Relaxed structures: CdZnS2

The crystal structure of CdZnS2 was changed from P63mc to P-4m2 or P3m1. The composition was held, and the atoms and the lattice relaxed within each structure's symmetry.

CdZnS2 (P63mc), relaxed in r2SCAN (VASP):
{"group": "P6_3mc", "cell": {"a": 3.967, "c": 13.137}, "sites": [["Cd", "2b", "1/3", "2/3", 0.2531], ["S", "2a", 0, 0, 0.1762], ["S", "2b", "1/3", "2/3", 0.446], ["Zn", "2a", 0, 0, 0.4996]]}

CdZnS2 (P63mc), relaxed in WC (ABINIT):
{"group": "P6_3mc", "cell": {"a": 3.939, "c": 13.027}, "sites": [["Cd", "2b", "1/3", "2/3", 0.2531], ["S", "2a", 0, 0, 0.1766], ["S", "2b", "1/3", "2/3", 0.446], ["Zn", "2a", 0, 0, 0.4993]]}

CdZnS2 (P3m1), relaxed in r2SCAN (VASP):
{"group": "P3m1", "cell": {"a": 3.966, "c": 6.58}, "sites": [["Cd", "1b", "1/3", "2/3", 0.5071], ["S", "1a", 0, 0, 0.3531], ["S", "1b", "1/3", "2/3", 0.8923], ["Zn", "1a", 0, 0, 0.9996]]}

CdZnS2 (P3m1), relaxed in WC (ABINIT):
{"group": "P3m1", "cell": {"a": 3.935, "c": 6.527}, "sites": [["Cd", "1b", "1/3", "2/3", 0.5071], ["S", "1a", 0, 0, 0.3538], ["S", "1b", "1/3", "2/3", 0.8919], ["Zn", "1a", 0, 0, 0.9992]]}
